Relaxed structures: PdNi4

Films of PdNi4 with (001) faces were cut to different thicknesses. Each has the bulk's composition, and bare surfaces. Indices refer to the conventional cell of the ordered crystal (C2/m). On the cubic axes of the simpler crystal in which Ni and Pd aren't told apart, (001) is of the type {311}. The in-plane lattice was held at the bulk's, and all atoms relaxed.

The (001) surface of PdNi4 (C2/m), 5.3 Å film, spin-polarized, relaxed in PBEsol (VASP):
5
Lattice="2.553 0 0 -1.2765 4.171 0 0 0 17.3816" pbc="T T F"
Ni 0 2.679 6.612
Ni 1.277 0.846 7.528
Pd 1.277 3.128 8.691
Ni 0 1.238 9.854
Ni 0 3.577 10.77

The (001) surface of PdNi4 (C2/m), 10.6 Å film, spin-polarized, relaxed in PBEsol (VASP):
10
Lattice="2.553 0 0 -1.2765 4.171 0 0 0 22.6924" pbc="T T F"
Ni 0 2.678 6.618
Ni 1.277 0.851 7.528
Pd 1.277 3.143 8.702
Ni 0 1.223 9.799
Ni 0 3.548 10.887
Ni 1.277 1.664 11.806
Ni 1.277 3.989 12.894
Pd 0 2.069 13.991
Ni 1.277 0.19 15.164
Ni 1.277 2.534 16.075

The (001) surface of PdNi4 (C2/m), 15.9 Å film, spin-polarized, relaxed in PBEsol (VASP):
15
Lattice="2.553 0 0 -1.2765 4.171 0 0 0 28.0033" pbc="T T F"
Ni 0 2.678 6.616
Ni 1.277 0.851 7.529
Pd 1.277 3.142 8.699
Ni 0 1.223 9.802
Ni 0 3.548 10.883
Ni 1.277 1.667 11.808
Ni 1.277 3.998 12.891
Pd 0 2.084 14.002
Ni 1.277 0.171 15.112
Ni 1.277 2.501 16.195
Ni 0 0.621 17.12
Ni 0 2.946 18.201
Pd 1.277 1.026 19.305
Ni 1.277 3.317 20.474
Ni 0 1.491 21.388
